Relaxed structures: CaPt4Ag

In CaPt4Ag, every Ca atom was replaced by Mg, Y, Ba or Eu. Each began in the structure of CaPt4Ag, and the atoms and the lattice relaxed within its symmetry.

CaPt4Ag (F-43m), relaxed in PBEsol (our DFT code):
{"group": "F-43m", "cell": {"a": 7.484}, "sites": [["Ag", "4c", 0.25, 0.25, 0.25], ["Ca", "4a", 0, 0, 0], ["Pt", "16e", 0.1248, 0.1248, 0.6248]]}

CaPt4Ag (F-43m), relaxed in PBEsol+U (VASP):
{"group": "F-43m", "cell": {"a": 7.481}, "sites": [["Ag", "4c", 0.25, 0.25, 0.25], ["Ca", "4a", 0, 0, 0], ["Pt", "16e", 0.1248, 0.1248, 0.6248]]}

CaPt4Ag (F-43m), relaxed in HISS (our DFT code):
{"group": "F-43m", "cell": {"a": 7.522}, "sites": [["Ag", "4c", 0.25, 0.25, 0.25], ["Ca", "4a", 0, 0, 0], ["Pt", "16e", 0.1247, 0.1247, 0.6247]]}

CaPt4Ag (F-43m), relaxed in HSE06 (our DFT code):
{"group": "F-43m", "cell": {"a": 7.535}, "sites": [["Ag", "4c", 0.25, 0.25, 0.25], ["Ca", "4a", 0, 0, 0], ["Pt", "16e", 0.1248, 0.1248, 0.6248]]}

MgPt4Ag (F-43m), unstable to distortion according to a learned potential, relaxed in PBEsol+U (VASP):
{"group": "F-43m", "cell": {"a": 7.389}, "sites": [["Ag", "4c", 0.25, 0.25, 0.25], ["Mg", "4a", 0, 0, 0], ["Pt", "16e", 0.125, 0.125, 0.625]]}

MgPt4Ag (F-43m), unstable to distortion according to a learned potential, relaxed in r2SCAN (VASP):
{"group": "F-43m", "cell": {"a": 7.437}, "sites": [["Ag", "4c", 0.25, 0.25, 0.25], ["Mg", "4a", 0, 0, 0], ["Pt", "16e", 0.125, 0.125, 0.625]]}

MgPt4Ag (F-43m), unstable to distortion according to a learned potential, relaxed in HISS (our DFT code):
{"group": "F-43m", "cell": {"a": 7.412}, "sites": [["Ag", "4c", 0.25, 0.25, 0.25], ["Mg", "4a", 0, 0, 0], ["Pt", "16e", 0.125, 0.125, 0.625]]}

MgPt4Ag (F-43m), unstable to distortion according to a learned potential, relaxed in HSE06 (our DFT code):
{"group": "F-43m", "cell": {"a": 7.426}, "sites": [["Ag", "4c", 0.25, 0.25, 0.25], ["Mg", "4a", 0, 0, 0], ["Pt", "16e", 0.125, 0.125, 0.625]]}

YPt4Ag (F-43m), relaxed in PBEsol (our DFT code):
{"group": "F-43m", "cell": {"a": 7.471}, "sites": [["Ag", "4c", 0.25, 0.25, 0.25], ["Pt", "16e", 0.1245, 0.1245, 0.6245], ["Y", "4a", 0, 0, 0]]}

YPt4Ag (F-43m), relaxed in PBEsol+U (VASP):
{"group": "F-43m", "cell": {"a": 7.468}, "sites": [["Ag", "4c", 0.25, 0.25, 0.25], ["Pt", "16e", 0.1245, 0.1245, 0.6245], ["Y", "4a", 0, 0, 0]]}

YPt4Ag (F-43m), relaxed in HISS (our DFT code):
{"group": "F-43m", "cell": {"a": 7.497}, "sites": [["Ag", "4c", 0.25, 0.25, 0.25], ["Pt", "16e", 0.1244, 0.1244, 0.6244], ["Y", "4a", 0, 0, 0]]}

YPt4Ag (F-43m), relaxed in HSE06 (our DFT code):
{"group": "F-43m", "cell": {"a": 7.512}, "sites": [["Ag", "4c", 0.25, 0.25, 0.25], ["Pt", "16e", 0.1245, 0.1245, 0.6245], ["Y", "4a", 0, 0, 0]]}

BaPt4Ag (F-43m), relaxed in PBEsol+U (VASP):
{"group": "F-43m", "cell": {"a": 7.66}, "sites": [["Ag", "4c", 0.25, 0.25, 0.25], ["Ba", "4a", 0, 0, 0], ["Pt", "16e", 0.1246, 0.1246, 0.6246]]}

BaPt4Ag (F-43m), relaxed in r2SCAN (VASP):
{"group": "F-43m", "cell": {"a": 7.745}, "sites": [["Ag", "4c", 0.25, 0.25, 0.25], ["Ba", "4a", 0, 0, 0], ["Pt", "16e", 0.1245, 0.1245, 0.6245]]}

BaPt4Ag (F-43m), relaxed in HISS (our DFT code):
{"group": "F-43m", "cell": {"a": 7.715}, "sites": [["Ag", "4c", 0.25, 0.25, 0.25], ["Ba", "4a", 0, 0, 0], ["Pt", "16e", 0.1246, 0.1246, 0.6246]]}

BaPt4Ag (F-43m), relaxed in HSE06 (our DFT code):
{"group": "F-43m", "cell": {"a": 7.727}, "sites": [["Ag", "4c", 0.25, 0.25, 0.25], ["Ba", "4a", 0, 0, 0], ["Pt", "16e", 0.1246, 0.1246, 0.6246]]}

EuPt4Ag (F-43m), spin-polarized, not the ground state, relaxed in PBEsol+U (VASP):
{"group": "F-43m", "cell": {"a": 7.538}, "sites": [["Ag", "4c", 0.25, 0.25, 0.25], ["Eu", "4a", 0, 0, 0], ["Pt", "16e", 0.1247, 0.1247, 0.6247]]}

EuPt4Ag (F-43m), spin-polarized, not the ground state, relaxed in r2SCAN (VASP):
{"group": "F-43m", "cell": {"a": 7.589}, "sites": [["Ag", "4c", 0.25, 0.25, 0.25], ["Eu", "4a", 0, 0, 0], ["Pt", "16e", 0.1247, 0.1247, 0.6247]]}

EuPt4Ag (F-43m), spin-polarized, not the ground state, relaxed in HISS (our DFT code):
{"group": "F-43m", "cell": {"a": 7.587}, "sites": [["Ag", "4c", 0.25, 0.25, 0.25], ["Eu", "4a", 0, 0, 0], ["Pt", "16e", 0.1247, 0.1247, 0.6247]]}

EuPt4Ag (F-43m), spin-polarized, not the ground state, relaxed in HSE06 (our DFT code):
{"group": "F-43m", "cell": {"a": 7.598}, "sites": [["Ag", "4c", 0.25, 0.25, 0.25], ["Eu", "4a", 0, 0, 0], ["Pt", "16e", 0.1247, 0.1247, 0.6247]]}

YPt4Ag (F-43m), held on the lattice of CaPt4Ag, relaxed in PBEsol (our DFT code):
{"group": "F-43m", "cell": {"a": 7.484}, "sites": [["Ag", "4c", 0.25, 0.25, 0.25], ["Pt", "16e", 0.1245, 0.1245, 0.6245], ["Y", "4a", 0, 0, 0]]}

YPt4Ag (F-43m), held on the lattice of CaPt4Ag, relaxed in PBEsol+U (VASP):
{"group": "F-43m", "cell": {"a": 7.481}, "sites": [["Ag", "4c", 0.25, 0.25, 0.25], ["Pt", "16e", 0.1245, 0.1245, 0.6245], ["Y", "4a", 0, 0, 0]]}

YPt4Ag (F-43m), held on the lattice of CaPt4Ag, relaxed in r2SCAN (VASP):
{"group": "F-43m", "cell": {"a": 7.543}, "sites": [["Ag", "4c", 0.25, 0.25, 0.25], ["Pt", "16e", 0.1245, 0.1245, 0.6245], ["Y", "4a", 0, 0, 0]]}

YPt4Ag (F-43m), held on the lattice of CaPt4Ag, relaxed in HISS (our DFT code):
{"group": "F-43m", "cell": {"a": 7.522}, "sites": [["Ag", "4c", 0.25, 0.25, 0.25], ["Pt", "16e", 0.1244, 0.1244, 0.6244], ["Y", "4a", 0, 0, 0]]}

YPt4Ag (F-43m), held on the lattice of CaPt4Ag, relaxed in HSE06 (our DFT code):
{"group": "F-43m", "cell": {"a": 7.535}, "sites": [["Ag", "4c", 0.25, 0.25, 0.25], ["Pt", "16e", 0.1245, 0.1245, 0.6245], ["Y", "4a", 0, 0, 0]]}
